Relaxed structures: Ga4Al2N3P3

One point defect at a time was put into Ga4Al2N3P3: N vacancy (site 1 of 3); P vacancy (site 2 of 3). The perfect cell has 36 atoms. Its lattice was held, and the atoms relaxed.

Ga4Al2N3P3 (P3m1), relaxed in PBEsol (VASP):
{"group": "P3m1", "cell": {"a": 3.501, "c": 17.344}, "sites": [["Al", "1c", "2/3", "1/3", 0.3733], ["Al", "1c", "2/3", "1/3", 0.9876], ["Ga", "1b", "1/3", "2/3", 0.179], ["Ga", "1b", "1/3", "2/3", 0.5105], ["Ga", "1b", "1/3", "2/3", 0.7952], ["Ga", "1c", "2/3", "1/3", 0.6519], ["N", "1b", "1/3", "2/3", 0.398], ["N", "1b", "1/3", "2/3", 0.6822], ["N", "1c", "2/3", "1/3", 0.5391], ["P", "1b", "1/3", "2/3", 0.0453], ["P", "1c", "2/3", "1/3", 0.2359], ["P", "1c", "2/3", "1/3", 0.8521]]}

A neutral N vacancy (site 1 of 3) in Ga4Al2N3P3 (P3m1), 36-atom cell, spin-polarized, relaxed in PBEsol (VASP):
{"group": "P31m", "cell": {"a": 6.064, "c": 17.344}, "sites": [["Al", "3c", 0, 0.3191, 0.9838], ["Al", "3c", 0, 0.3346, 0.3746], ["Ga", "1a", 0, 0, 0.1846], ["Ga", "1a", 0, 0, 0.5144], ["Ga", "1a", 0, 0, 0.7505], ["Ga", "2b", "1/3", "2/3", 0.1741], ["Ga", "2b", "1/3", "2/3", 0.5138], ["Ga", "2b", "1/3", "2/3", 0.8022], ["Ga", "3c", 0, 0.3599, 0.6584], ["N", "1a", 0, 0, 0.4005], ["N", "2b", "1/3", "2/3", 0.4009], ["N", "2b", "1/3", "2/3", 0.6882], ["N", "3c", 0, 0.3333, 0.5445], ["P", "1a", 0, 0, 0.0512], ["P", "2b", "1/3", "2/3", 0.0385], ["P", "3c", 0, 0.2959, 0.8468], ["P", "3c", 0, 0.3408, 0.2357]]}

A neutral P vacancy (site 2 of 3) in Ga4Al2N3P3 (P3m1), 36-atom cell, spin-polarized, relaxed in PBEsol (VASP):
{"group": "P31m", "cell": {"a": 6.064, "c": 17.344}, "sites": [["Al", "3c", 0, 0.2689, 0.9929], ["Al", "3c", 0, 0.3315, 0.3725], ["Ga", "1a", 0, 0, 0.1477], ["Ga", "1a", 0, 0, 0.5115], ["Ga", "1a", 0, 0, 0.7951], ["Ga", "2b", "1/3", "2/3", 0.1798], ["Ga", "2b", "1/3", "2/3", 0.5103], ["Ga", "2b", "1/3", "2/3", 0.7973], ["Ga", "3c", 0, 0.3342, 0.6533], ["N", "1a", 0, 0, 0.3993], ["N", "1a", 0, 0, 0.682], ["N", "2b", "1/3", "2/3", 0.3976], ["N", "2b", "1/3", "2/3", 0.6836], ["N", "3c", 0, 0.3341, 0.5401], ["P", "2b", "1/3", "2/3", 0.0429], ["P", "3c", 0, 0.308, 0.234], ["P", "3c", 0, 0.3323, 0.8558]]}
